Relaxed structures: BaNi2As2

In BaNi2As2 at 20 GPa, every Ni atom was replaced by Mn, Co or Ru. Each began in the structure of BaNi2As2, and the atoms and the lattice relaxed at 20 GPa within its symmetry.

BaNi2As2 (I4/mmm), at 20 GPa, relaxed in TPSS (VASP):
{"group": "I4/mmm", "cell": {"a": 4.064, "c": 9.708}, "sites": [["As", "4e", 0, 0, 0.3632], ["Ba", "2a", 0, 0, 0], ["Ni", "4d", 0, 0.5, 0.25]]}

BaMn2As2 (I4/mmm), at 20 GPa, spin-polarized, relaxed in TPSS (VASP):
{"group": "I4/mmm", "cell": {"a": 3.668, "c": 12.5}, "sites": [["As", "4e", 0, 0, 0.3631], ["Ba", "2a", 0, 0, 0], ["Mn", "4d", 0, 0.5, 0.25]]}

BaCo2As2 (I4/mmm), at 20 GPa, relaxed in PBEsol (VASP):
{"group": "I4/mmm", "cell": {"a": 3.643, "c": 11.953}, "sites": [["As", "4e", 0, 0, 0.3581], ["Ba", "2a", 0, 0, 0], ["Co", "4d", 0, 0.5, 0.25]]}

BaCo2As2 (I4/mmm), at 20 GPa, relaxed in TPSS (VASP):
{"group": "I4/mmm", "cell": {"a": 3.656, "c": 12.097}, "sites": [["As", "4e", 0, 0, 0.358], ["Ba", "2a", 0, 0, 0], ["Co", "4d", 0, 0.5, 0.25]]}

BaRu2As2 (I4/mmm), at 20 GPa, relaxed in PBEsol (VASP):
{"group": "I4/mmm", "cell": {"a": 4.075, "c": 10.411}, "sites": [["As", "4e", 0, 0, 0.3656], ["Ba", "2a", 0, 0, 0], ["Ru", "4d", 0, 0.5, 0.25]]}

BaRu2As2 (I4/mmm), at 20 GPa, relaxed in TPSS (VASP):
{"group": "I4/mmm", "cell": {"a": 4.091, "c": 10.563}, "sites": [["As", "4e", 0, 0, 0.3652], ["Ba", "2a", 0, 0, 0], ["Ru", "4d", 0, 0.5, 0.25]]}
